Trigonal In4S3SeTe2 from first principles

In4S3SeTe2 was built from Sb4S3SeTe2 (R3m; itself made from Sb2Te3 by substitution) by replacing Sb by In.

Method
The DFT code relaxed the cell in r2SCAN+D3(BJ), with the DFT code's soft PAW datasets, plane waves to 500 eV, Gaussian smearing of 0.1 eV. A copy was also relaxed with the hybrid HSE06+D3(BJ) and rVV10.

Computing times, on virtual CPUs of a shared Intel Xeon server
Method | k-points | One run
r2SCAN+D3(BJ) | 8×8×8 | 3.7 min on 2 CPUs
rVV10 | 8×8×8 | 2.5 min on 2 CPUs
r2SCAN+rVV10 | 8×8×8 | 2.3 min on 2 CPUs
HISS | 5×5×5 | 3 min on 6 CPUs
HSE06+D3(BJ) | 8×8×8 | 3.1 min on 16 CPUs
One run is the wall time to compute the 10-atom cell from scratch, at fixed geometry with those k-points, plus any analysis of its bands, orbitals and charges, which differs between methods.

A machine-learned potential finds that this structure, once disturbed, distorts and gains at least 5 meV per atom. The formation energy's elemental references include the S8 molecule. HSE06+D3(BJ): In tests on layered crystals, this functional made a layer's own lattice about 1% too small, and put the layers about 3% too close. HSE06+D3(BJ) tends to make a metal's bands too wide and its moments too large, so a GGA is often nearer to measurement. The density of states is a broadened average over interpolated bands, and can be 20% or more from the value at the Fermi level itself.

Structure
{"space_group": "R3m (No. 160, hexagonal axes)", "abc_angstrom": [3.952, 3.952, 56.856], "angles": [90, 90, 120], "sites": [["S", "3a", 0, 0, 0.612], ["S", "3a", 0, 0, 0.895], ["S", "3a", 0, 0, 0.9961], ["Se", "3a", 0, 0, 0.3834], ["In", "3a", 0, 0, 0.6932], ["In", "3a", 0, 0, 0.8028], ["In", "3a", 0, 0, 0.2081], ["In", "3a", 0, 0, 0.2986], ["Te", "3a", 0, 0, 0.1063], ["Te", "3a", 0, 0, 0.5044]]}

Stability
At 0 K, r2SCAN+D3(BJ) finds it unstable, with imaginary vibration at the zone centre (down to 103i cm⁻¹).

Properties
Method | Formation energy (eV/atom) | Volume per atom (Å³) | Density of states at E_F (states/eV per atom) | Highest phonon at Γ (cm⁻¹)
r2SCAN+D3(BJ) | −0.596 | 25.64 | 0.14 | 270
HSE06+D3(BJ) | −0.563 | 24.30 | 0.10 | n/a
rVV10 | −0.433 | 26.61 | 0.20 | 248

It has no band gap in r2SCAN+D3(BJ). It has none in HSE06+D3(BJ) either.